Hexagonal GeAs2O7 from first principles

This crystal was built from SiP2O7 (P63) by replacing P by As, then replacing Si by Ge.

How was it computed?
The geometry is from HSE06 (VASP, 520 eV cutoff) under symmetry constraints. Values from r2SCAN (VASP) follow a separate relaxation.

Computing times, on virtual CPUs of a shared Intel Xeon server
Method | k-points | One run
HSE06 (VASP) | 3×3×1 | 6.4 min on 4 CPUs
r2SCAN (VASP) | 5×5×2 | 3.1 min on 2 CPUs
DD-r2SCANH (VASP) | 3×3×1 | 2.8 min on 6 CPUs
HSE06+BSE (VASP) | 6×6×2 | 24 min on 16 CPUs
One run is the wall time to compute the 20-atom cell from scratch, at fixed geometry with those k-points, plus any analysis of its bands, orbitals and charges, which differs between methods. One run of DD-r2SCANH (VASP) leaves out the run for its permittivity. Semilocal runs correct the energies, forces and stresses of HSE06 (VASP) for a coarse k-mesh, and a single run's time leaves them out. The time of a method with +BSE in its name includes its semilocal bands and screening, but not the run whose gap it borrows.

A machine-learned potential finds that this structure, once disturbed, distorts and gains at least 6 meV per atom. The HSE06 k-mesh is coarse, which can put its gap about 0.1 eV off.

Where are the atoms?
The crystal is hexagonal (P63/m). Its primitive cell in POSCAR format:
GeAs2O7
1.0
4.9751 0 0
-2.4876 4.3086 0
0 0 12.8978
O Ge As
14 2 4
Direct
0.3333 0.6667 0.2396
0.6667 0.3333 0.7396
0.0329 0.3202 0.0751
0.7127 0.0329 0.5751
0.6798 0.7127 0.0751
0.9671 0.6798 0.5751
0.2873 0.9671 0.0751
0.3202 0.2873 0.5751
0.0329 0.3202 0.4041
0.7127 0.0329 0.9041
0.6798 0.7127 0.4041
0.9671 0.6798 0.9041
0.2873 0.9671 0.4041
0.3202 0.2873 0.9041
0 0 0.9896
0 0 0.4896
0.3333 0.6667 0.1072
0.6667 0.3333 0.6072
0.3333 0.6667 0.372
0.6667 0.3333 0.872

What does the calculation predict?
Property | Method and value
Band gap (eV) | HSE06 gives 4.79, r2SCAN gives 3.50
Formation energy (eV/atom) | HSE06 gives −1.350, r2SCAN gives −1.426
Volume per atom (Å³) | HSE06 gives 13.82, r2SCAN gives 13.69
Harmonic-mean electron mass (m_e) | r2SCAN gives 0.459

In HSE06 the gap is direct; the valence edge is mainly O p; the conduction edge is mainly O s, As s and O p. The hybrid DD-r2SCANH in the program VASP disagrees on the band gap, giving 6.59 eV. AK13 in the program VASP disagrees on the harmonic-mean electron mass, giving 0.582 m_e. Excitons were added by the Bethe-Salpeter equation (HSE06+BSE, in VASP), on PBEsol bands moved rigidly to the gap of HSE06. In tests, such excitons' binding energies lay up to 35% above those of published calculations. The ions are held still. In a polar crystal their screening weakens the real binding, at times severalfold if it is well under 1 eV. The equation's k-mesh and limited bands can put its refractive index 5% off, or 10% near the absorption edge. HSE06's gap is often 1 to 3 eV too narrow in a wide-gap crystal, and about 1 eV in a thin film, which puts the excitons too low by as much, and an index up to 15% too high. In HSE06+BSE, the lowest direct exciton's binding energy is 0.66 eV and the mean refractive index at 589 nm is 1.83. The binding energy counts from the smallest direct gap, and that exciton is dark or weak.

What is known of its stability?
At 0 K, the machine-learned potential SevenNet-0+D3(BJ) finds it unstable, with imaginary vibration at the zone centre (down to 25i cm⁻¹).